Relaxed structures: Ga2Al3As4Sb

In Ga2Al3As4Sb, one Ga atom in 6 (site 1 of 2) was replaced by Zn or Cd. All runs used one cell of 30 atoms, in which the atoms and the lattice relaxed.

Ga2Al3As4Sb (Cm), relaxed in PBE (GPAW):
{"group": "Cm", "cell": {"a": 7.158, "b": 4.134, "c": 17.045, "beta": 98.05}, "sites": [["Al", "2a", 0.0036, 0, 0.0107], ["Al", "2a", 0.0967, 0.5, 0.7903], ["Al", "2a", 0.4016, 0, 0.2044], ["As", "2a", 0.0527, 0, 0.1578], ["As", "2a", 0.2478, 0, 0.7439], ["As", "2a", 0.3492, 0.5, 0.5474], ["As", "2a", 0.4504, 0, 0.3514], ["Ga", "2a", 0.1985, 0, 0.5955], ["Ga", "2a", 0.2999, 0.5, 0.3997], ["Sb", "2a", 0.1496, 0.5, 0.9489]]}

Zn substituting for Ga (site 1 of 2) in Ga2Al3As4Sb (Cm), 1 in 6, relaxed in PBE (GPAW):
30
Lattice="-6.1704 0 -3.5636 -6.1695 -0.0001 3.5619 2.0567 16.9668 -1.1874" pbc="T T T"
Sb -4.113 0.895 -2.369
Al -4.113 3.608 -2.393
As -4.113 10.996 -2.385
Al -4.113 13.467 -2.379
As -6.171 4.38 -1.188
As -2.057 4.38 -1.187
Ga -6.17 6.912 -1.189
Ga -2.057 6.912 -1.188
As -6.171 14.27 -1.189
As -2.056 14.27 -1.187
Al -6.174 16.741 -1.191
Al -2.057 16.741 -1.184
As -8.246 7.674 -0.012
As -4.113 7.674 0.022
As 0.02 7.674 -0.011
Ga -8.215 10.147 0.006
Ga -4.114 10.147 -0.014
Ga -0.011 10.147 0.006
Sb -6.176 0.895 1.183
Sb -2.053 0.895 1.185
Al -6.155 3.608 1.195
Al -2.072 3.608 1.196
As -6.162 10.996 1.191
As -2.064 10.993 1.192
Al -6.167 13.467 1.188
Al -2.058 13.464 1.188
As -4.114 4.376 2.375
Zn -4.112 6.862 2.374
As -4.111 14.278 2.374
Al -4.109 16.747 2.372

Cd substituting for Ga (site 1 of 2) in Ga2Al3As4Sb (Cm), 1 in 6, relaxed in PBE (GPAW):
30
Lattice="-6.201 -0.0007 -3.5813 -6.2 -0.0013 3.5796 2.0694 17.0404 -1.1948" pbc="T T T"
Sb -4.13 0.874 -2.367
Al -4.133 3.588 -2.384
As -4.132 11.068 -2.411
Al -4.131 13.541 -2.398
As -6.201 4.393 -1.195
As -2.067 4.393 -1.193
Ga -6.2 6.937 -1.195
Ga -2.066 6.938 -1.194
As -6.202 14.327 -1.198
As -2.064 14.328 -1.191
Al -6.208 16.8 -1.202
Al -2.064 16.801 -1.183
As -4.133 7.756 -0.092
As -8.188 7.756 0.044
As -0.077 7.756 0.044
Ga -8.237 10.229 0.015
Ga -4.133 10.23 -0.035
Ga -0.024 10.23 0.014
Sb -6.217 0.874 1.179
Sb -2.055 0.874 1.187
Al -6.203 3.588 1.19
Al -2.067 3.589 1.193
As -6.179 11.067 1.202
As -2.084 11.06 1.203
Al -6.19 13.541 1.195
Al -2.071 13.53 1.196
As -4.136 4.241 2.388
Cd -4.131 6.88 2.385
As -4.127 14.351 2.382
Al -4.12 16.819 2.378
